Relaxed structures from a DFT study of La on Nb's site in LiNbO3 (R3c)

They can include metastable forms and reference structures, such as a clean host or a free molecule. Learned potentials proposed many of the starting structures, and made any amorphous part.

A periodic cell (LaLi38Nb37O114, charge +3, atomic moments summing to 0.9 μB), relaxed in r2SCAN:
190
Lattice="7.7065 10.3818 4.6279 12.8441 -1.4831 -4.6279 -5.1376 11.8649 -4.6279" pbc="T T T"
O 8.398 8.903 -7.684
O 6.072 10.469 -7.699
O 8.861 11.612 -7.312
Li 10.317 8.859 -7.211
Li 7.64 13.457 -6.792
Nb 10.289 5.987 -6.254
Nb 2.627 10.374 -6.209
O 9.569 11.272 -6.221
Nb 10.3 14.868 -6.228
La 7.444 10.143 -5.846
O 6.034 8.314 -5.484
O 12.178 3.027 -5.35
O 9.306 4.594 -5.355
O 6.856 5.706 -5.411
O 4.77 7.558 -5.446
O 9.54 7.591 -5.441
O 11.682 9.102 -5.397
O -0.893 10.198 -5.37
O 12.17 11.927 -5.386
O 11.971 14.671 -5.354
O 9.626 16.423 -5.359
O 11.924 5.802 -5.328
O 1.619 9.019 -5.324
O 4.288 10.233 -5.274
O 1.925 11.927 -5.35
O 6.9 12.207 -5.322
O 4.136 13.511 -5.339
O 9.283 13.587 -5.296
O 6.804 14.792 -5.322
O 11.861 17.946 -5.342
Li 12.892 16.356 -4.767
Li 0.096 11.781 -4.677
Li 10.313 2.961 -4.617
Li 7.685 7.239 -4.553
Li 12.892 7.407 -4.621
Li 5.088 11.981 -4.564
Li 7.742 16.343 -4.591
Li 15.382 20.67 -4.576
Li 2.412 7.387 -4.512
Li 10.337 12.095 -4.513
Nb -2.249 13.404 -4.153
Nb 7.783 4.434 -3.972
Nb 0.005 8.851 -3.961
Nb 12.86 13.234 -4.007
Nb 15.458 17.773 -3.961
Nb 10.284 0.017 -3.89
Nb 12.83 4.444 -3.888
Nb 10.349 8.774 -3.886
Nb 7.633 13.346 -3.912
Nb 2.583 13.356 -3.921
Nb 10.271 17.789 -3.899
Nb 5.009 8.959 -3.727
O 8.488 8.843 -3.359
O -1.495 11.945 -3.175
O 13.729 17.515 -3.174
O 5.834 1.568 -3.088
O 3.585 3.114 -3.065
O 6.046 4.335 -3.074
O 11.139 4.282 -3.056
O 3.243 6.043 -3.079
O 8.364 6.041 -3.091
O -1.678 8.698 -3.072
O 13.693 8.699 -3.072
O 10.889 10.432 -3.138
O 16.08 10.429 -3.05
O 5.915 10.472 -3.097
O 8.698 11.979 -3.11
O 13.844 11.952 -3.051
O 11.198 13.171 -3.068
O 13.633 14.806 -3.091
O -1.856 14.898 -3.058
O 3.268 14.898 -3.056
O 0.992 16.441 -3.061
O 16.425 16.407 -3.058
O 3.463 17.618 -3.067
O 8.605 -0.177 -3.015
O 10.965 1.574 -3.024
O 8.688 3.088 -3.039
O 13.827 3.089 -3.017
O 13.519 5.992 -3.022
O 0.957 7.501 -3.032
O 11.218 7.459 -2.972
O 6.039 7.574 -2.96
O 3.308 8.756 -3.023
O 0.669 10.412 -3.033
O 3.58 11.998 -3.036
O 0.893 13.175 -3.044
O 16.321 13.152 -3.024
O 8.361 14.959 -3.049
O 6.101 16.474 -3.008
O 11.269 16.454 -2.98
O 8.602 17.656 -3.036
O 10.956 19.356 -3.034
O 6.001 13.234 -2.944
Li 12.816 19.17 -2.712
Li 7.722 1.455 -2.298
Li -0.012 5.896 -2.284
Li 15.427 5.932 -2.295
Li 5.092 5.98 -2.32
Li 2.523 10.419 -2.257
Li 12.827 10.36 -2.293
Li 10.235 14.829 -2.333
Li 15.522 14.787 -2.333
Li 0.042 14.866 -2.324
Li 5.128 14.878 -2.275
Li 7.691 19.285 -2.305
Li 10.229 5.887 -2.246
Li 7.746 10.405 -2.247
Nb 12.973 16.081 -1.804
Nb 5.26 3.104 -1.728
Nb 0.003 11.844 -1.686
Nb -0.009 2.947 -1.584
Nb 10.288 3 -1.58
Nb 2.526 7.386 -1.564
Nb 7.691 7.42 -1.619
Nb 12.901 7.409 -1.56
Nb 17.983 7.436 -1.607
Nb 15.431 11.838 -1.591
Nb 5.129 11.911 -1.563
Nb 10.273 11.866 -1.621
Nb 2.599 16.309 -1.625
Nb 7.712 16.275 -1.626
Nb 5.137 20.795 -1.609
O 4.263 1.592 -0.817
O 4.462 4.516 -0.751
O 9.576 4.565 -0.763
O 9.38 7.291 -0.782
O 7.047 8.995 -0.771
O 4.128 10.494 -0.756
O 11.946 11.664 -0.77
O 1.589 14.932 -0.762
O 1.909 17.851 -0.795
O 4.162 19.398 -0.756
O 1.684 2.756 -0.668
O 6.826 2.81 -0.734
O 1.548 6.028 -0.707
O 6.736 6.085 -0.726
O 11.874 6.065 -0.701
O 4.225 7.238 -0.739
O 14.554 7.276 -0.697
O 1.855 8.939 -0.713
O 12.173 8.964 -0.734
O 17.314 8.981 -0.737
O 9.279 10.51 -0.749
O 14.432 10.487 -0.714
O 19.611 10.494 -0.659
O 1.63 11.654 -0.748
O 6.815 11.704 -0.725
O 17.108 11.682 -0.729
O 4.435 13.395 -0.662
O 9.607 13.412 -0.748
O 14.742 13.394 -0.724
O 6.719 14.959 -0.689
O 11.877 14.983 -0.747
O 4.258 16.118 -0.718
O 9.392 16.139 -0.732
O 7.048 17.872 -0.747
O 1.674 20.578 -0.741
O 1.878 0.066 -0.648
Li 2.563 4.463 0.027
Li 7.732 4.479 0.032
Li 5.142 8.904 0.018
Li 10.284 8.916 0.016
Li 15.45 8.914 0.043
Li 2.577 13.333 0.023
Li 7.72 13.341 0.031
Li 12.838 13.307 -0.042
Li 5.164 17.793 -0.039
Nb 5.138 5.944 0.713
Nb 10.286 5.956 0.703
Nb 2.559 10.365 0.711
Nb 7.697 10.388 0.711
Nb 12.863 10.367 0.721
Nb 5.154 14.845 0.744
Nb 10.27 14.853 0.698
O 3.458 5.774 1.573
O 5.818 7.487 1.565
O 10.94 7.512 1.567
O 3.547 9.017 1.583
O 8.694 9.042 1.595
O 13.837 9.038 1.634
O 6.018 10.215 1.566
O 11.167 10.225 1.594
O 8.391 11.934 1.584
O 6.146 13.471 1.625
O 8.63 14.644 1.609
O 5.825 16.383 1.628
Li 10.28 11.903 2.139
Li 7.708 7.414 2.297
Li 5.118 11.856 2.322

A periodic cell (LaLi16Nb15O48, charge +2), relaxed in r2SCAN:
80
Lattice="-5.1376 -8.8986 0 -10.2753 0 0 -5.1376 -2.9662 -9.2559" pbc="T T T"
Nb -17.897 -10.379 -8.647
Nb -12.922 -10.393 -8.567
Nb -10.284 -5.884 -8.607
Nb -15.389 -5.859 -8.488
O -9.379 -10.527 -7.972
O -7.018 -3.033 -7.866
O -9.224 -7.246 -7.794
O -14.619 -10.544 -7.702
O -14.404 -7.325 -7.663
O -11.959 -6.241 -7.735
O -11.902 -2.89 -7.701
O -17.318 -8.879 -7.638
O -6.805 -6.139 -7.61
O -14.661 -4.428 -7.587
O -9.666 -4.406 -7.637
Li -10.157 -8.818 -7.543
O -12.044 -9.155 -7.369
Li -15.462 -8.905 -6.952
Li -12.778 -4.523 -7.018
Li -7.805 -4.524 -6.908
Nb -12.945 -7.378 -6.274
Nb -7.752 -7.402 -6.316
Nb -10.326 -2.917 -6.273
La -5.438 -2.644 -6.298
O -8.967 -8.88 -5.543
O -16.11 -10.283 -5.374
O -13.543 -5.854 -5.365
O -11.464 -4.216 -5.37
O -8.68 -3.157 -5.367
O -13.862 -8.763 -5.337
O -16.428 -7.638 -5.313
O -11.204 -7.368 -5.324
O -8.538 -5.982 -5.349
O -6.326 -4.508 -5.343
O -3.486 -2.825 -4.881
Li -7.612 -10.078 -4.709
Li -10.32 -5.652 -4.695
Li -5.165 -5.894 -4.631
Li -8.025 -1.519 -4.481
Nb -10.28 -8.47 -4.064
Nb -7.653 -4.549 -3.971
Nb -15.424 -8.871 -3.927
O -4.544 -2.337 -3.936
Nb -12.787 -4.501 -3.804
O -11.839 -9.228 -3.294
O -4.047 -1.219 -3.185
O -9.453 -4.671 -3.068
O -4.253 -4.725 -3.068
O -7.068 -2.953 -3.078
O -9.295 -1.363 -3.059
O -6.821 -9.134 -3.039
O -14.723 -7.382 -3.03
O -11.817 -5.904 -3.033
O -6.746 -5.871 -2.988
O -9.455 -7.33 -2.946
O -12.125 -3.013 -2.844
Li -12.827 -7.451 -2.309
Li -10.213 -2.983 -2.343
Li -7.629 -7.453 -2.228
Li -5.224 -3.178 -2.217
Nb -7.692 -1.523 -1.673
Nb -5.124 -5.97 -1.609
Nb -10.226 -5.808 -1.569
Nb -2.469 -1.479 -1.541
O -13.438 -8.817 -0.895
O -8.455 -8.836 -0.852
O -11.238 -7.273 -0.789
O -13.709 -6.066 -0.777
O -3.594 -2.812 -0.781
O -6.011 -1.675 -0.785
O -6.155 -7.3 -0.71
O -8.573 -6.041 -0.655
O -10.962 -4.354 -0.668
O -5.822 -4.414 -0.75
O -8.697 -2.81 -0.716
O -11.108 -1.606 -0.639
Li -10.284 -8.883 -0.115
Li -15.303 -8.815 -0.144
Li -7.682 -4.363 -0.102
Li -2.596 -4.417 -0.055

A periodic cell (LaLi16Nb15O48, charge +4), relaxed in r2SCAN:
80
Lattice="-5.1376 -8.8986 0 -10.2753 0 0 -5.1376 -2.9662 -9.2559" pbc="T T T"
Li -5.144 -2.977 -9.243
Nb -18.012 -10.432 -8.632
Nb -12.788 -10.377 -8.632
Nb -15.439 -5.89 -8.631
Nb -10.271 -5.929 -8.488
O -12.228 -8.821 -7.771
O -6.797 -6.177 -7.768
O -11.798 -2.793 -7.769
O -14.532 -10.498 -7.69
O -9.36 -10.457 -7.687
O -17.232 -8.854 -7.699
O -14.468 -7.339 -7.689
O -14.662 -4.446 -7.708
O -6.796 -2.874 -7.704
O -9.26 -7.234 -7.532
O -11.911 -6.168 -7.54
O -9.658 -4.404 -7.529
Li -10.323 -8.824 -7.186
Li -7.744 -4.515 -7.183
Li -12.757 -4.449 -7.198
Li -15.412 -8.9 -6.978
Nb -7.59 -7.633 -6.357
Nb -13.089 -7.406 -6.35
Nb -10.145 -2.753 -6.351
La -5.132 -2.967 -6.071
O -11.223 -8.133 -5.494
O -7.89 -5.652 -5.489
O -11.706 -4.017 -5.496
O -11.2 -9.635 -5.436
O -6.6 -4.879 -5.445
O -13.017 -3.285 -5.444
O -16.095 -10.285 -5.341
O -13.878 -8.798 -5.347
O -8.644 -8.755 -5.284
O -16.272 -7.628 -5.34
O -13.548 -5.931 -5.289
O -8.635 -3.103 -5.291
Li -17.838 -10.345 -4.523
Li -12.949 -10.275 -4.52
Li -15.451 -6.078 -4.527
Li -10.278 -5.941 -4.381
Nb -15.413 -8.895 -3.883
Nb -10.176 -8.892 -3.75
Nb -12.882 -4.533 -3.755
Nb -7.757 -4.367 -3.754
O -9.508 -7.251 -3.136
O -11.803 -5.937 -3.135
O -9.511 -4.603 -3.135
O -4.397 -4.577 -3.142
O -6.903 -2.798 -3.137
O -4.113 -1.524 -3.147
O -6.829 -9.139 -3.035
O -14.77 -7.318 -3.034
O -9.229 -1.344 -3.031
O -11.844 -9.024 -2.906
O -6.809 -5.741 -2.908
O -12.171 -3.032 -2.905
Li -12.854 -7.433 -2.33
Li -7.684 -7.41 -2.342
Li -10.289 -2.945 -2.332
Li -5.136 -2.971 -2.178
Nb -10.275 -5.934 -1.574
Nb -5.142 -5.92 -1.583
Nb -7.696 -1.489 -1.586
Nb -2.58 -1.488 -1.582
O -8.471 -8.853 -0.779
O -11.271 -7.295 -0.77
O -8.592 -6.12 -0.777
O -13.704 -6.048 -0.785
O -10.953 -4.383 -0.774
O -8.658 -2.906 -0.786
O -13.555 -8.84 -0.723
O -6.116 -7.324 -0.731
O -5.784 -4.397 -0.658
O -3.582 -2.82 -0.664
O -6.053 -1.693 -0.654
O -11.158 -1.64 -0.729
Li -10.335 -8.89 -0.034
Li -7.684 -4.499 -0.038
Li -12.809 -4.411 -0.046

A periodic cell (LaLi16Nb15O48, charge +4), relaxed in r2SCAN:
80
Lattice="-5.1376 -8.8986 0 -10.2753 0 0 -5.1376 -2.9662 -9.2559" pbc="T T T"
Li -10.242 -2.984 -9.226
Nb -15.361 -6.022 -8.724
Nb -18.026 -10.483 -8.581
Nb -10.218 -5.972 -8.577
Nb -12.791 -10.41 -8.494
O -14.454 -4.554 -7.968
O -17.213 -8.896 -7.696
O -14.402 -7.39 -7.71
O -9.19 -7.27 -7.651
O -11.925 -6.268 -7.748
O -6.701 -6.107 -7.736
O -6.778 -2.996 -7.739
O -14.499 -10.637 -7.642
O -9.342 -10.572 -7.626
O -9.676 -4.44 -7.599
O -11.874 -2.859 -7.641
O -12.114 -8.962 -7.476
Li -12.593 -4.59 -7.212
Li -7.816 -4.547 -7.193
Li -15.35 -9.004 -6.973
Li -10.184 -8.912 -7.018
Nb -7.516 -7.581 -6.411
Nb -12.985 -7.356 -6.331
La -5.09 -3.454 -6.269
Nb -10.264 -2.931 -6.218
O -13.635 -5.702 -5.481
O -16.089 -10.284 -5.365
O -16.21 -7.639 -5.38
O -7.985 -5.716 -5.445
O -6.716 -4.937 -5.403
O -11.451 -4.249 -5.366
O -13.762 -8.741 -5.31
O -8.684 -8.517 -5.277
O -11.204 -7.367 -5.342
O -8.672 -3.178 -5.241
O -10.611 -10.252 -5.107
Li -10.266 -5.66 -4.767
Li -7.581 -10.093 -4.598
Li -5.199 -6.084 -4.455
Li -7.769 -1.494 -4.527
O -4.31 -1.97 -4.389
Nb -10.454 -8.44 -3.984
Nb -15.375 -8.911 -3.913
Nb -12.792 -4.62 -3.854
Nb -7.786 -4.391 -3.686
O -4.329 -4.652 -3.205
O -12.344 -2.906 -3.152
O -6.81 -9.122 -3.072
O -9.542 -4.66 -3.092
O -6.918 -2.828 -3.107
O -9.24 -1.373 -3.066
O -4.333 -1.328 -3.076
O -11.963 -8.981 -3.022
O -14.761 -7.343 -3.025
O -9.458 -7.263 -2.964
O -11.885 -5.952 -2.993
O -6.813 -5.79 -2.902
Li -10.33 -2.96 -2.428
Li -7.638 -7.478 -2.27
Li -12.921 -7.448 -2.213
Li -5.134 -3.053 -2.236
Nb -5.129 -5.956 -1.585
Nb -7.668 -1.506 -1.608
Nb -2.52 -1.488 -1.614
Nb -10.217 -5.991 -1.5
O -8.634 -2.977 -0.911
O -8.401 -8.874 -0.793
O -13.527 -8.836 -0.756
O -10.998 -4.396 -0.816
O -5.77 -4.377 -0.765
O -3.558 -2.846 -0.754
O -11.121 -1.693 -0.809
O -11.227 -7.334 -0.7
O -6.124 -7.299 -0.685
O -13.724 -6.112 -0.729
O -6.034 -1.658 -0.696
O -8.579 -6.096 -0.598
Li -15.414 -8.933 -0.117
Li -12.843 -4.467 -0.109
Li -7.604 -4.45 -0.045

A periodic cell (LaLi16Nb15O48, charge +4), relaxed in HSE06:
80
Lattice="-5.1376 -8.8986 0 -10.2753 0 0 -5.1376 -2.9662 -9.2559" pbc="T T T"
Li -12.812 -7.425 -9.187
Li -15.494 -3.146 -9.219
Nb -17.92 -10.206 -8.953
Nb -15.381 -6.028 -8.6
Nb -10.276 -5.963 -8.526
Nb -12.868 -10.397 -8.45
O -6.793 -6.214 -7.768
O -14.749 -4.501 -7.79
O -17.257 -8.916 -7.676
O -14.411 -7.299 -7.659
O -11.937 -6.224 -7.724
O -6.78 -2.877 -7.686
O -14.524 -10.667 -7.599
O -12.232 -8.885 -7.565
O -9.262 -7.201 -7.602
O -9.773 -4.369 -7.609
O -9.035 -10.609 -7.374
O -12.191 -2.773 -7.358
Li -7.788 -4.57 -7.347
Li -12.861 -4.651 -7.205
Li -15.311 -8.958 -6.919
Li -10.335 -8.818 -6.771
O -13.206 -2.265 -6.491
Nb -7.556 -7.604 -6.394
Nb -12.85 -7.367 -6.22
Nb -10.193 -2.991 -6.105
La -5.255 -3.235 -5.961
O -13.505 -5.701 -5.471
O -16.309 -7.681 -5.352
O -7.987 -5.73 -5.424
O -6.757 -4.984 -5.374
O -15.984 -10.34 -5.288
O -10.978 -10.085 -5.279
O -13.837 -8.632 -5.261
O -8.7 -8.559 -5.321
O -11.261 -7.484 -5.289
O -11.31 -4.248 -5.246
O -8.61 -3.152 -5.183
Li -12.847 -10.228 -4.577
Li -15.336 -6.128 -4.603
Li -10.316 -5.986 -4.555
Li -7.592 -10.139 -4.532
Nb -15.396 -8.915 -3.887
Nb -10.34 -8.929 -3.918
Nb -12.772 -4.577 -3.841
Nb -7.802 -4.378 -3.701
O -4.329 -4.525 -3.376
O -12.3 -2.938 -3.094
O -4.122 -1.297 -3.08
O -6.773 -9.104 -3.038
O -14.82 -7.295 -3.026
O -9.682 -7.275 -3.044
O -9.485 -4.647 -3.008
O -6.979 -2.91 -3.002
O -9.243 -1.279 -2.991
O -11.928 -9.096 -2.93
O -11.963 -5.873 -2.889
O -6.848 -5.784 -2.846
Li -12.939 -7.509 -2.659
Li -7.817 -7.527 -2.389
Li -5.049 -2.966 -2.275
Li -10.359 -2.918 -2.306
Nb -10.17 -5.978 -1.597
Nb -5.31 -5.968 -1.636
Nb -2.576 -1.467 -1.623
Nb -7.7 -1.462 -1.538
O -10.926 -4.495 -0.759
O -8.69 -2.848 -0.779
O -11.228 -1.782 -0.791
O -8.289 -8.824 -0.738
O -8.615 -6.157 -0.656
O -13.743 -6.057 -0.722
O -5.706 -4.393 -0.743
O -3.626 -2.729 -0.701
O -13.531 -8.816 -0.639
O -11.177 -7.391 -0.612
O -6.054 -7.218 -0.576
O -6.111 -1.653 -0.638
Li -2.532 -4.26 -0.128
Li -4.961 -0.115 -0.047

A periodic cell (LaLi16Nb15O48, charge +3, net moment 1 μB), relaxed in HSE06:
80
Lattice="-5.1376 -8.8986 0 -10.2753 0 0 -5.1376 -2.9662 -9.2559" pbc="T T T"
Li -12.789 -7.409 -9.199
Li -10.139 -3.103 -9.216
Li -5.244 -3.137 -9.248
Nb -17.678 -10.466 -8.781
Nb -15.388 -5.995 -8.599
Nb -12.846 -10.363 -8.484
Nb -10.252 -5.982 -8.536
O -6.795 -6.225 -7.764
O -14.763 -4.489 -7.759
O -17.266 -8.949 -7.666
O -14.407 -7.281 -7.676
O -11.925 -6.187 -7.717
O -11.761 -2.852 -7.737
O -6.789 -2.87 -7.726
O -14.475 -10.622 -7.608
O -12.219 -8.858 -7.587
O -9.262 -7.264 -7.627
O -9.652 -4.452 -7.63
Li -7.773 -4.571 -7.369
O -9.043 -10.674 -7.219
Li -12.777 -4.535 -7.223
Li -15.277 -8.935 -6.891
Li -10.403 -8.731 -6.744
Nb -7.572 -7.616 -6.408
Nb -12.876 -7.322 -6.224
Nb -10.229 -2.974 -6.178
O -13.563 -2.094 -6.117
La -5.412 -3.223 -5.911
O -13.552 -5.704 -5.457
O -16.317 -7.69 -5.364
O -8.025 -5.788 -5.39
O -6.813 -5.031 -5.403
O -15.979 -10.337 -5.309
O -11.026 -10.03 -5.264
O -13.844 -8.631 -5.298
O -8.723 -8.526 -5.317
O -11.275 -7.45 -5.307
O -11.384 -4.222 -5.33
O -8.642 -3.185 -5.253
Li -12.897 -10.237 -4.59
Li -10.34 -5.951 -4.588
Li -7.591 -10.134 -4.488
Li -15.39 -6.125 -4.534
Nb -15.391 -8.904 -3.902
Nb -10.365 -8.894 -3.898
Nb -12.787 -4.553 -3.865
Nb -7.792 -4.429 -3.686
O -4.32 -4.538 -3.331
O -9.664 -7.241 -3.081
O -12.303 -2.913 -3.124
O -6.975 -2.897 -3.076
O -4.143 -1.268 -3.069
O -6.764 -9.107 -3.043
O -14.82 -7.307 -3.037
O -9.514 -4.606 -3.032
O -9.235 -1.284 -3.018
O -11.945 -9.04 -2.904
O -11.954 -5.833 -2.922
O -6.826 -5.748 -2.846
Li -7.761 -7.49 -2.384
Li -12.944 -7.437 -2.437
Li -5.085 -2.984 -2.255
Li -10.368 -2.889 -2.326
Nb -10.156 -5.933 -1.631
Nb -7.695 -1.474 -1.567
Nb -2.598 -1.471 -1.62
Nb -5.143 -6.001 -1.536
O -10.926 -4.485 -0.756
O -8.697 -2.844 -0.791
O -11.232 -1.765 -0.791
O -8.32 -8.845 -0.742
O -11.145 -7.368 -0.724
O -13.744 -6.202 -0.683
O -8.604 -6.134 -0.683
O -5.711 -4.418 -0.734
O -3.6 -2.782 -0.729
O -6.09 -1.713 -0.697
O -13.525 -8.876 -0.599
O -6.065 -7.258 -0.605
Li -12.822 -4.407 -0.13

A periodic cell (LaLi16Nb15O48, charge +2), relaxed in HSE06:
80
Lattice="-5.1376 -8.8986 0 -10.2753 0 0 -5.1376 -2.9662 -9.2559" pbc="T T T"
Li -12.839 -7.411 -9.197
Li -15.443 -3.069 -9.249
Nb -18.034 -10.435 -8.617
Nb -12.743 -10.337 -8.568
Nb -15.378 -6.003 -8.62
Nb -10.278 -5.94 -8.489
O -6.768 -6.209 -7.778
O -14.683 -4.476 -7.841
O -11.801 -2.752 -7.761
O -9.308 -10.491 -7.663
O -17.255 -8.876 -7.691
O -14.384 -7.265 -7.673
O -11.938 -6.155 -7.654
O -6.812 -2.857 -7.714
O -14.484 -10.52 -7.64
O -12.207 -8.861 -7.618
O -9.271 -7.2 -7.568
O -9.712 -4.414 -7.556
Li -7.75 -4.548 -7.279
Li -12.769 -4.445 -7.256
Li -10.323 -8.872 -6.866
Li -15.304 -8.831 -6.947
Nb -7.573 -7.614 -6.404
Nb -10.156 -2.754 -6.359
Nb -12.872 -7.328 -6.169
La -5.115 -3.112 -6.096
O -7.897 -5.666 -5.481
O -11.724 -3.986 -5.459
O -16.313 -7.656 -5.352
O -6.669 -4.895 -5.426
O -12.991 -3.274 -5.441
O -16.042 -10.289 -5.341
O -11.004 -10.058 -5.299
O -13.845 -8.687 -5.314
O -8.675 -8.629 -5.335
O -11.248 -7.475 -5.296
O -13.606 -5.845 -5.3
O -8.727 -3.161 -5.274
Li -12.857 -10.272 -4.614
Li -17.861 -10.277 -4.531
Li -15.474 -6.105 -4.538
Li -10.399 -6.066 -4.368
Nb -15.402 -8.894 -3.893
Nb -10.332 -8.936 -3.921
Nb -12.917 -4.515 -3.745
Nb -7.804 -4.412 -3.741
O -9.637 -7.309 -3.063
O -9.511 -4.669 -3.116
O -4.397 -4.574 -3.117
O -7.007 -2.883 -3.079
O -4.124 -1.353 -3.1
O -6.78 -9.148 -3.035
O -14.836 -7.328 -3.017
O -11.892 -5.844 -3.027
O -9.258 -1.301 -3.034
O -11.913 -9.079 -2.935
O -6.836 -5.737 -2.89
O -12.26 -3.022 -2.903
Li -7.762 -7.457 -2.39
Li -12.871 -7.44 -2.325
Li -10.345 -2.971 -2.302
Li -5.146 -2.91 -2.208
Nb -10.247 -6.015 -1.584
Nb -5.166 -5.915 -1.565
Nb -7.713 -1.477 -1.593
Nb -2.601 -1.449 -1.572
O -11.295 -7.274 -0.75
O -13.771 -6.081 -0.761
O -10.891 -4.434 -0.784
O -8.698 -2.861 -0.821
O -13.523 -8.849 -0.714
O -8.397 -8.841 -0.727
O -6.12 -7.26 -0.678
O -8.623 -6.145 -0.694
O -5.774 -4.413 -0.663
O -3.632 -2.759 -0.674
O -11.243 -1.709 -0.743
O -6.113 -1.703 -0.677
Li -10.328 -8.895 -0.087
Li -12.787 -4.377 -0.129

A periodic cell (LaLi16Nb15O48, charge +1, net moment 1 μB), relaxed in HSE06:
80
Lattice="-5.1376 -8.8986 0 -10.2753 0 0 -5.1376 -2.9662 -9.2559" pbc="T T T"
Li -12.826 -7.428 -9.229
Li -10.278 -2.976 -9.238
Li -5.209 -3.026 -9.229
Nb -18.028 -10.475 -8.586
Nb -15.364 -6.001 -8.615
Nb -12.853 -10.347 -8.542
Nb -10.274 -5.943 -8.512
O -6.767 -6.22 -7.786
O -14.687 -4.494 -7.807
O -6.805 -2.868 -7.782
O -9.324 -10.484 -7.678
O -17.25 -8.905 -7.678
O -14.389 -7.287 -7.687
O -11.926 -6.152 -7.671
O -11.835 -2.796 -7.682
O -14.496 -10.599 -7.635
O -12.215 -8.861 -7.634
O -9.261 -7.206 -7.591
O -9.665 -4.407 -7.632
Li -7.749 -4.549 -7.308
Li -12.802 -4.47 -7.016
Li -15.294 -8.916 -6.946
Li -10.321 -8.877 -6.896
Nb -7.563 -7.616 -6.415
Nb -12.852 -7.357 -6.196
Nb -10.228 -2.915 -6.224
La -5.211 -3.085 -6.087
O -7.907 -5.689 -5.47
O -6.677 -4.926 -5.45
O -16.303 -7.669 -5.359
O -13.565 -5.839 -5.37
O -13.271 -3.141 -5.38
O -16.017 -10.327 -5.327
O -11.025 -10.017 -5.296
O -13.842 -8.69 -5.319
O -8.674 -8.614 -5.342
O -11.238 -7.464 -5.309
O -11.328 -4.245 -5.326
O -8.653 -3.15 -5.283
Li -17.9 -10.3 -4.559
Li -12.872 -10.265 -4.604
Li -15.414 -6.098 -4.554
Li -10.451 -5.931 -4.468
Nb -15.395 -8.894 -3.899
Nb -10.332 -8.903 -3.922
Nb -12.855 -4.454 -3.836
Nb -7.783 -4.401 -3.743
O -4.328 -4.575 -3.171
O -9.639 -7.273 -3.086
O -9.463 -4.633 -3.072
O -6.975 -2.875 -3.079
O -4.126 -1.313 -3.093
O -6.769 -9.127 -3.046
O -14.814 -7.329 -3.031
O -11.89 -5.81 -3.015
O -9.242 -1.298 -3.036
O -11.915 -9.051 -2.928
O -6.805 -5.731 -2.908
O -12.224 -2.976 -2.923
Li -7.754 -7.434 -2.355
Li -12.877 -7.398 -2.326
Li -10.323 -2.961 -2.287
Li -5.106 -2.929 -2.237
Nb -10.282 -6.019 -1.6
Nb -5.149 -5.932 -1.569
Nb -7.691 -1.467 -1.593
Nb -2.583 -1.455 -1.588
O -8.384 -8.832 -0.756
O -13.759 -6.105 -0.755
O -10.89 -4.435 -0.788
O -8.684 -2.85 -0.815
O -13.524 -8.862 -0.698
O -11.283 -7.288 -0.721
O -6.124 -7.227 -0.693
O -8.637 -6.154 -0.71
O -5.753 -4.392 -0.696
O -3.608 -2.765 -0.705
O -11.227 -1.701 -0.743
O -6.091 -1.69 -0.69
Li -12.789 -4.393 -0.158

A periodic cell (LaLi16Nb15O48, net moment 2 μB), relaxed in HSE06:
80
Lattice="-5.1376 -8.8986 0 -10.2753 0 0 -5.1376 -2.9662 -9.2559" pbc="T T T"
Li -12.838 -7.423 -9.242
Li -5.154 -3.013 -9.204
Nb -17.987 -10.378 -8.568
Nb -15.391 -5.989 -8.589
Nb -12.841 -10.357 -8.547
Nb -10.271 -5.936 -8.525
O -14.683 -4.49 -7.808
O -6.814 -2.852 -7.752
O -14.503 -10.574 -7.653
O -9.324 -10.485 -7.726
O -17.305 -8.85 -7.667
O -14.408 -7.277 -7.673
O -6.787 -6.186 -7.738
O -11.928 -6.147 -7.68
O -11.817 -2.778 -7.713
O -12.219 -8.852 -7.647
O -9.283 -7.24 -7.646
O -9.658 -4.411 -7.643
Li -7.744 -4.514 -7.064
Li -15.366 -8.881 -6.957
Li -12.791 -4.453 -7.047
Li -10.307 -8.876 -6.922
Nb -7.641 -7.485 -6.295
Nb -10.24 -2.888 -6.264
Nb -12.842 -7.356 -6.2
La -5.134 -3.043 -6.069
O -8.683 -8.692 -5.366
O -8.318 -5.881 -5.357
O -13.554 -5.849 -5.363
O -6.497 -4.771 -5.385
O -13.205 -3.17 -5.387
O -16.015 -10.304 -5.343
O -11.063 -10.003 -5.305
O -13.845 -8.686 -5.318
O -16.336 -7.658 -5.339
O -11.227 -7.458 -5.315
O -11.319 -4.242 -5.346
O -8.673 -3.155 -5.333
Li -17.886 -10.297 -4.58
Li -12.881 -10.306 -4.612
Li -15.433 -6.048 -4.586
Li -10.291 -5.936 -4.546
Nb -15.39 -8.894 -3.902
Nb -10.337 -8.918 -3.92
Nb -12.833 -4.463 -3.838
Nb -7.744 -4.469 -3.827
O -9.632 -7.318 -3.07
O -9.435 -4.652 -3.078
O -4.295 -4.584 -3.149
O -7.001 -2.919 -3.114
O -4.134 -1.344 -3.11
O -6.768 -9.137 -3.05
O -14.803 -7.337 -3.039
O -11.867 -5.819 -3.031
O -9.246 -1.309 -3.044
O -11.916 -9.064 -2.931
O -6.785 -5.77 -2.904
O -12.198 -2.984 -2.917
Li -12.859 -7.406 -2.299
Li -7.757 -7.449 -2.342
Li -10.285 -2.987 -2.292
Li -5.133 -2.944 -2.249
Nb -10.261 -5.989 -1.628
Nb -5.16 -5.936 -1.58
Nb -7.709 -1.472 -1.588
Nb -2.578 -1.47 -1.59
O -8.38 -8.841 -0.764
O -13.756 -6.114 -0.773
O -10.896 -4.432 -0.769
O -8.7 -2.849 -0.804
O -13.5 -8.874 -0.707
O -11.281 -7.263 -0.74
O -6.116 -7.242 -0.688
O -8.632 -6.151 -0.723
O -5.762 -4.403 -0.711
O -3.605 -2.779 -0.717
O -11.228 -1.693 -0.732
O -6.082 -1.709 -0.714
Li -12.811 -4.415 -0.06
Li -10.301 -8.901 -0.022
